Relaxed structures: Ge3Si3N8

A uniaxial stress strained Ge3Si3N8 along [100]. Positive strain is tensile. Indices refer to the conventional cell of the ordered crystal (Pm). On the hexagonal axes of the simpler crystal in which Si and Ge aren't told apart, [100] is of the type <11-20>. The atoms and the rest of the lattice relaxed, so that the only stress is the imposed one.

Ge3Si3N8 (Pm), -1.5% uniaxial strain along [100], relaxed in PBEsol (VASP):
{"group": "Pm", "cell": {"a": 7.705, "b": 3.001, "c": 7.854, "beta": 119.28}, "sites": [["Ge", "1a", 0.244, 0, 0.4192], ["Ge", "1b", 0.4026, 0.5, 0.1671], ["Ge", "1b", 0.8275, 0.5, 0.2277], ["N", "1a", 0.3129, 0, 0.0171], ["N", "1a", 0.3372, 0, 0.6811], ["N", "1a", 0.6991, 0, 0.669], ["N", "1a", 0.9749, 0, 0.2973], ["N", "1b", 0.0256, 0.5, 0.6956], ["N", "1b", 0.3175, 0.5, 0.3454], ["N", "1b", 0.6647, 0.5, 0.9593], ["N", "1b", 0.6691, 0.5, 0.3398], ["Si", "1a", 0.1664, 0, 0.7645], ["Si", "1a", 0.5946, 0, 0.8247], ["Si", "1b", 0.7639, 0.5, 0.5922]]}

Ge3Si3N8 (Pm), -0.75% uniaxial strain along [100], relaxed in PBEsol (VASP):
{"group": "Pm", "cell": {"a": 7.764, "b": 2.999, "c": 7.851, "beta": 119.58}, "sites": [["Ge", "1a", 0.2419, 0, 0.4165], ["Ge", "1b", 0.4038, 0.5, 0.1675], ["Ge", "1b", 0.8264, 0.5, 0.2289], ["N", "1a", 0.3155, 0, 0.0168], ["N", "1a", 0.337, 0, 0.6797], ["N", "1a", 0.7005, 0, 0.6709], ["N", "1a", 0.9739, 0, 0.2988], ["N", "1b", 0.0265, 0.5, 0.6958], ["N", "1b", 0.3144, 0.5, 0.3419], ["N", "1b", 0.6635, 0.5, 0.9595], ["N", "1b", 0.6694, 0.5, 0.3412], ["Si", "1a", 0.1675, 0, 0.7635], ["Si", "1a", 0.5938, 0, 0.8244], ["Si", "1b", 0.766, 0.5, 0.5946]]}

Ge3Si3N8 (Pm), +0.75% uniaxial strain along [100], relaxed in PBEsol (VASP):
{"group": "Pm", "cell": {"a": 7.843, "b": 2.993, "c": 7.843, "beta": 119.68}, "sites": [["Ge", "1a", 0.2377, 0, 0.8263], ["Ge", "1b", 0.406, 0.5, 0.2374], ["Ge", "1b", 0.8246, 0.5, 0.5937], ["N", "1a", 0.3202, 0, 0.3036], ["N", "1a", 0.3362, 0, 0.659], ["N", "1a", 0.7032, 0, 0.0286], ["N", "1a", 0.9722, 0, 0.6714], ["N", "1b", 0.0281, 0.5, 0.3316], ["N", "1b", 0.309, 0.5, 0.9733], ["N", "1b", 0.6611, 0.5, 0.7016], ["N", "1b", 0.6702, 0.5, 0.3265], ["Si", "1a", 0.1695, 0, 0.4075], ["Si", "1a", 0.592, 0, 0.7686], ["Si", "1b", 0.77, 0.5, 0.1708]]}

Ge3Si3N8 (Pm), +1.5% uniaxial strain along [100], relaxed in PBEsol (VASP):
{"group": "Pm", "cell": {"a": 7.837, "b": 2.991, "c": 7.839, "beta": 119.14}, "sites": [["Ge", "1a", 0.2356, 0, 0.8267], ["Ge", "1b", 0.4071, 0.5, 0.2378], ["Ge", "1b", 0.8238, 0.5, 0.592], ["N", "1a", 0.3225, 0, 0.3057], ["N", "1a", 0.3357, 0, 0.6598], ["N", "1a", 0.7045, 0, 0.0281], ["N", "1a", 0.9714, 0, 0.67], ["N", "1b", 0.0289, 0.5, 0.332], ["N", "1b", 0.3066, 0.5, 0.9737], ["N", "1b", 0.6599, 0.5, 0.7005], ["N", "1b", 0.6707, 0.5, 0.3258], ["Si", "1a", 0.1704, 0, 0.409], ["Si", "1a", 0.5911, 0, 0.7683], ["Si", "1b", 0.7719, 0.5, 0.1705]]}

Ge3Si3N8 (Pm), +1.5% uniaxial strain along [100], other dimensions held, relaxed in PBEsol (VASP):
{"group": "Pm", "cell": {"a": 7.876, "b": 2.996, "c": 7.879, "beta": 119.48}, "sites": [["Ge", "1a", 0.8255, 0, 0.2359], ["Ge", "1b", 0.2368, 0.5, 0.4066], ["Ge", "1b", 0.593, 0.5, 0.8235], ["N", "1a", 0.0289, 0, 0.7039], ["N", "1a", 0.3046, 0, 0.3218], ["N", "1a", 0.6594, 0, 0.336], ["N", "1a", 0.6705, 0, 0.9713], ["N", "1b", 0.3262, 0.5, 0.6704], ["N", "1b", 0.3318, 0.5, 0.029], ["N", "1b", 0.7018, 0.5, 0.6607], ["N", "1b", 0.9728, 0.5, 0.3072], ["Si", "1a", 0.4081, 0, 0.1708], ["Si", "1a", 0.7692, 0, 0.5915], ["Si", "1b", 0.1715, 0.5, 0.7714]]}
